Trigonal HfTi3Ge2 from first principles

HfTi3Ge2 was modelled from Ti2Sn (P63/mmc) by replacing 25% of the Ti by Hf in an ordered pattern, then rearranging the Ti and Hf atoms into a pattern of space group P-3m1, then replacing Sn by Ge.

Method
VASP relaxed the cell in r2SCAN, with PBE PAW potentials (Ti_sv, Ge_d, Hf_pv), a 500 eV cutoff, Gaussian smearing of 0.1 eV. A copy was also relaxed with PBEsol (GPAW), the machine-learned potential SevenNet-l3i5 and MS-B86bl (VASP).

Computing times, on virtual CPUs of a shared Intel Xeon server
Method | k-points | One run
r2SCAN (VASP) | 8×8×3 | not given
r2SCAN (GPAW) | 8×8×3 | 5.8 min on 8 CPUs
PBEsol (GPAW) | 8×8×3 | 2.5 min on 8 CPUs
SCAN (VASP) | 8×8×3 | not given
MS-B86bl (VASP) | 8×8×3 | not given
SevenNet-l3i5 | n/a | under 1 s on 1 CPU
One run is the wall time to compute the 12-atom cell from scratch, at fixed geometry with those k-points, plus any analysis of its bands, orbitals and charges, which differs between methods.

MS-B86bl is a meta-GGA “made simple”, meant for molecules on metals. The density of states is a broadened average over interpolated bands, and can be 20% or more from the value at the Fermi level itself. A review of the runs doubts the density of states, as the average over energy may be far from the value at the Fermi level itself, and can even change the other way.

Structure
The crystal is trigonal (P-3m1). Its primitive cell in extended XYZ format, in Å:
12
Lattice="4.5959 0 0 -2.298 3.9802 0 0 0 10.8338" pbc="T T T"
Ti 2.298 3.98 0.082
Ti 2.298 3.98 5.355
Ti 2.298 3.98 2.719
Ti 2.298 3.98 8.135
Ti 0 2.653 1.368
Ti 2.298 1.327 4.069
Hf 0 2.653 6.777
Hf 2.298 1.327 9.494
Ge 0 2.653 4.025
Ge 0 2.653 9.54
Ge 2.298 1.327 1.412
Ge 2.298 1.327 6.731

Properties
Property | Method and value
Formation energy (eV/atom) | r2SCAN gives −0.540, PBEsol gives −0.553, SevenNet-l3i5 gives −0.524, MS-B86bl gives −0.546
Volume per atom (Å³) | r2SCAN gives 16.51, PBEsol gives 16.19, SevenNet-l3i5 gives 16.90, MS-B86bl gives 16.56
Density of states within 0.4 eV of E_F (states/eV per atom) | r2SCAN gives 0.63, PBEsol gives 0.73, MS-B86bl gives 0.69

It has no band gap in r2SCAN, and the states at the Fermi level are mainly Ti d.

Stability
At 0 K, SevenNet-l3i5 finds it unstable against strain.